Relaxed structures: CdO

In CdO, every Cd atom was replaced by Zn, Hg or Pb. Each began in the structure of CdO, and the atoms and the lattice relaxed within its symmetry.

CdO (I4/m), relaxed in r2SCAN (our DFT code):
{"group": "I4/m", "cell": {"a": 9.066, "c": 3.76}, "sites": [["Cd", "8h", 0.1108, 0.2889, 0], ["O", "8h", 0.1231, 0.7078, 0]]}

CdO (I4/m), relaxed in PBEsol (our DFT code):
{"group": "I4/m", "cell": {"a": 9.033, "c": 3.744}, "sites": [["Cd", "8h", 0.11, 0.2887, 0], ["O", "8h", 0.1238, 0.7079, 0]]}

CdO (I4/m), relaxed in mBEEF (VASP):
{"group": "I4/m", "cell": {"a": 9.146, "c": 3.795}, "sites": [["Cd", "8h", 0.1113, 0.2879, 0], ["O", "8h", 0.1223, 0.7076, 0]]}

CdO (I4/m), relaxed in vdW-DF2 (SIESTA):
{"group": "I4/m", "cell": {"a": 9.27, "c": 3.853}, "sites": [["Cd", "8h", 0.1079, 0.2851, 0], ["O", "8h", 0.1254, 0.7059, 0]]}

ZnO (I4/m), relaxed in r2SCAN (our DFT code):
{"group": "I4/m", "cell": {"a": 8.197, "c": 3.338}, "sites": [["O", "8h", 0.1155, 0.7121, 0], ["Zn", "8h", 0.1158, 0.2912, 0]]}

ZnO (I4/m), relaxed in PBEsol (our DFT code):
{"group": "I4/m", "cell": {"a": 8.193, "c": 3.334}, "sites": [["O", "8h", 0.116, 0.7122, 0], ["Zn", "8h", 0.1153, 0.2913, 0]]}

ZnO (I4/m), relaxed in mBEEF (VASP):
{"group": "I4/m", "cell": {"a": 8.214, "c": 3.399}, "sites": [["O", "8h", 0.1169, 0.7105, 0], ["Zn", "8h", 0.1144, 0.2913, 0]]}

ZnO (I4/m), relaxed in vdW-DF2 (SIESTA):
{"group": "I4/m", "cell": {"a": 8.422, "c": 3.392}, "sites": [["O", "8h", 0.117, 0.7123, 0], ["Zn", "8h", 0.1124, 0.287, 0]]}

HgO (I4/m), relaxed in r2SCAN (our DFT code):
{"group": "I4/m", "cell": {"a": 9.14, "c": 3.787}, "sites": [["Hg", "8h", 0.0868, 0.2314, 0], ["O", "8h", 0.1284, 0.7109, 0]]}

HgO (I4/m), relaxed in PBEsol (our DFT code):
{"group": "I4/m", "cell": {"a": 9.021, "c": 3.875}, "sites": [["Hg", "8h", 0.087, 0.2331, 0], ["O", "8h", 0.1304, 0.708, 0]]}

HgO (I4/m), relaxed in mBEEF (VASP) (doubtful: it relaxed to a cell whose proportions differ from the given one's by over 8%):
{"group": "I4/m", "cell": {"a": 9.051, "c": 4.175}, "sites": [["Hg", "8h", 0.0872, 0.2332, 0], ["O", "8h", 0.1304, 0.7086, 0]]}

PbO (I4/m), relaxed in r2SCAN (our DFT code):
{"group": "I4/m", "cell": {"a": 10.467, "c": 3.484}, "sites": [["O", "8h", 0.1259, 0.6384, 0], ["Pb", "8h", 0.063, 0.2648, 0]]}

PbO (I4/m), relaxed in PBEsol (our DFT code):
{"group": "I4/m", "cell": {"a": 10.203, "c": 3.467}, "sites": [["O", "8h", 0.1308, 0.6475, 0], ["Pb", "8h", 0.0679, 0.2573, 0]]}

PbO (I4/m), relaxed in mBEEF (VASP):
{"group": "I4/m", "cell": {"a": 10.688, "c": 3.508}, "sites": [["O", "8h", 0.1264, 0.6351, 0], ["Pb", "8h", 0.0583, 0.2694, 0]]}

PbO (I4/m), relaxed in vdW-DF2 (SIESTA):
{"group": "I4/m", "cell": {"a": 10.507, "c": 3.685}, "sites": [["O", "8h", 0.1347, 0.657, 0], ["Pb", "8h", 0.0741, 0.2569, 0]]}

HgO (I4/m), held on the lattice of CdO, relaxed in r2SCAN (our DFT code):
{"group": "I4/m", "cell": {"a": 9.066, "c": 3.76}, "sites": [["Hg", "8h", 0.0868, 0.2319, 0], ["O", "8h", 0.1291, 0.7088, 0]]}

HgO (I4/m), held on the lattice of CdO, relaxed in PBEsol (our DFT code):
{"group": "I4/m", "cell": {"a": 9.033, "c": 3.744}, "sites": [["Hg", "8h", 0.0866, 0.2319, 0], ["O", "8h", 0.1296, 0.7086, 0]]}

HgO (I4/m), held on the lattice of CdO, relaxed in mBEEF (VASP):
{"group": "I4/m", "cell": {"a": 9.145, "c": 3.796}, "sites": [["Hg", "8h", 0.0865, 0.2309, 0], ["O", "8h", 0.128, 0.7116, 0]]}

HgO (I4/m), held on the lattice of CdO, relaxed in vdW-DF2 (SIESTA):
{"group": "I4/m", "cell": {"a": 9.268, "c": 3.855}, "sites": [["Hg", "8h", 0.09, 0.2438, 0], ["O", "8h", 0.1314, 0.7016, 0]]}
